Crystal record: KAgO (P4/nmm)

This crystal was built from KNaO (P4/nmm) by replacing Na by Ag.

The geometry is from HSE06 (our DFT code, 420 eV cutoff) under symmetry constraints. Single-point runs followed with RPA@r2SCAN (VASP). Values from r2SCAN (our DFT code) and the machine-learned potential SevenNet-l3i5 follow a separate relaxation.

Computing times, on virtual CPUs of a shared AMD EPYC server
Method | k-points | One run
HSE06 (our DFT code) | 6×6×4 | 51 s on 2 CPUs
r2SCAN (our DFT code) | 6×6×4 | 21 s on 1 CPU
mBJ (VASP) | 6×6×4 | not given
TASK (VASP) | 6×6×4 | not given
revPBE0 (VASP) | 4×4×2 | not given
RPA@r2SCAN (VASP) | n/a | not given
SevenNet-l3i5 | n/a | under 1 s on 1 CPU
One run is the wall time to compute the 6-atom cell from scratch, at fixed geometry with those k-points, plus any analysis of its bands, orbitals and charges, which differs between methods. The RPA's time for a cell covers about twenty starts of its program, on the primitive cell and several k-meshes, which count as one run.

The RPA's numerical error is about 5 meV per atom in a crystal with a clear gap and 15 in one without, or at times three times that, so it doesn't resolve smaller differences.

Property | Method and value
Band gap (eV) | HSE06 gives 1.15, r2SCAN gives 0.35
Formation energy (eV/atom) | HSE06 gives −0.422, r2SCAN gives −0.599, RPA@r2SCAN gives −0.610, SevenNet-l3i5 gives −0.505
Volume per atom (Å³) | HSE06 gives 17.38, r2SCAN gives 17.08, SevenNet-l3i5 gives 18.10
Harmonic-mean electron mass (m_e) | r2SCAN gives 0.283
Highest TO phonon at Γ (cm⁻¹) | HSE06 gives 333, r2SCAN gives 334, SevenNet-l3i5 gives 305

mBJ in the program VASP disagrees on the harmonic-mean electron mass, giving 0.543 m_e. TASK in the program VASP disagrees on the harmonic-mean electron mass, giving 0.533 m_e. The cohesive energies that follow leave out zero-point motion and spin-orbit coupling. Auxiliary-field quantum Monte Carlo (AFQMC, in our DFT code with VASP) gives a cohesive energy of 2.70 ± 0.12 eV/atom at the HSE06 geometry, while PBEsol gives 2.96, r2SCAN gives 2.78, Hartree-Fock gives 0.92 and the RPA on Hartree-Fock's orbitals gives 2.26.

At 0 K, HSE06 finds it unstable, with imaginary vibration at the zone centre (down to 108i cm⁻¹).

The crystal is tetragonal (P4/nmm). Its primitive cell in POSCAR format:
KAgO
1.0
3.9129 0 0
0 3.9129 0
0 0 6.8108
O Ag K
2 2 2
Direct
0.5 0 0.7668
0 0.5 0.2332
0 0 0
0.5 0.5 0
0.5 0 0.3616
0 0.5 0.6384